Relaxed structures: MgIr2Sn2

The outermost plane of Ir on both faces of a (10-10) film of MgIr2Sn2 was replaced by Co, Ru or Pt. The film has 15 atoms in its cell. They relaxed, at the in-plane lattice that an earlier step gave it.

A (10-10) film of MgIr2Sn2, about 12 Å thick (on the ordered crystal's own axes), relaxed in PBEsol:
15
Lattice="4.4606 0 0 0 5.4084 0 0 0 23.3014" pbc="T T F"
Sn 0 3.508 6.508
Ir 0 0.861 6.72
Mg 2.23 0.13 7.712
Ir 0 4.504 9.019
Sn 0 1.843 9.145
Sn 2.23 3.626 10.347
Ir 2.23 0.939 10.367
Mg 0 0 11.651
Ir 2.23 4.469 12.934
Sn 2.23 1.783 12.954
Sn 0 3.566 14.157
Ir 0 0.904 14.282
Mg 2.23 5.278 15.589
Ir 0 4.547 16.581
Sn 0 1.901 16.794

A (10-10) film of MgIr2Sn2, about 12 Å thick (on the ordered crystal's own axes), with Co for the outermost Ir, spin-polarized, relaxed in PBEsol:
15
Lattice="4.4606 0 0 0 5.4084 0 0 0 23.2866" pbc="T T F"
Sn 0 3.359 6.525
Co 0 0.735 6.846
Mg 2.23 0.012 7.692
Ir 0 4.554 8.965
Sn 0 1.866 9.142
Ir 2.23 0.952 10.34
Sn 2.23 3.644 10.357
Mg 0 0 11.643
Sn 2.23 1.765 12.929
Ir 2.23 4.456 12.946
Sn 0 3.542 14.145
Ir 0 0.855 14.322
Mg 2.23 5.396 15.595
Co 0 4.673 16.441
Sn 0 2.05 16.761

A (10-10) film of MgIr2Sn2, about 12 Å thick (on the ordered crystal's own axes), with Ru for the outermost Ir, relaxed in PBEsol:
15
Lattice="4.4606 0 0 0 5.4084 0 0 0 23.2866" pbc="T T F"
Sn 0 3.535 6.518
Ru 0 0.842 6.668
Mg 2.23 0.131 7.698
Ir 0 4.518 9.02
Sn 0 1.834 9.086
Sn 2.23 3.622 10.342
Ir 2.23 0.947 10.357
Mg 0 0 11.643
Sn 2.23 1.786 12.944
Ir 2.23 4.461 12.93
Sn 0 3.574 14.201
Ir 0 0.89 14.266
Mg 2.23 5.277 15.589
Ru 0 4.567 16.618
Sn 0 1.874 16.768

A (10-10) film of MgIr2Sn2, about 12 Å thick (on the ordered crystal's own axes), with Pt for the outermost Ir, relaxed in PBEsol:
15
Lattice="4.4606 0 0 0 5.4084 0 0 0 23.2866" pbc="T T F"
Sn 0 3.521 6.47
Pt 0 0.884 6.648
Mg 2.23 0.074 7.707
Ir 0 4.493 8.992
Sn 0 1.84 9.154
Ir 2.23 0.934 10.337
Sn 2.23 3.631 10.352
Mg 0 0 11.643
Sn 2.23 1.777 12.935
Ir 2.23 4.474 12.949
Sn 0 3.568 14.132
Ir 0 0.916 14.295
Mg 2.23 5.334 15.58
Pt 0 4.525 16.638
Sn 0 1.888 16.817
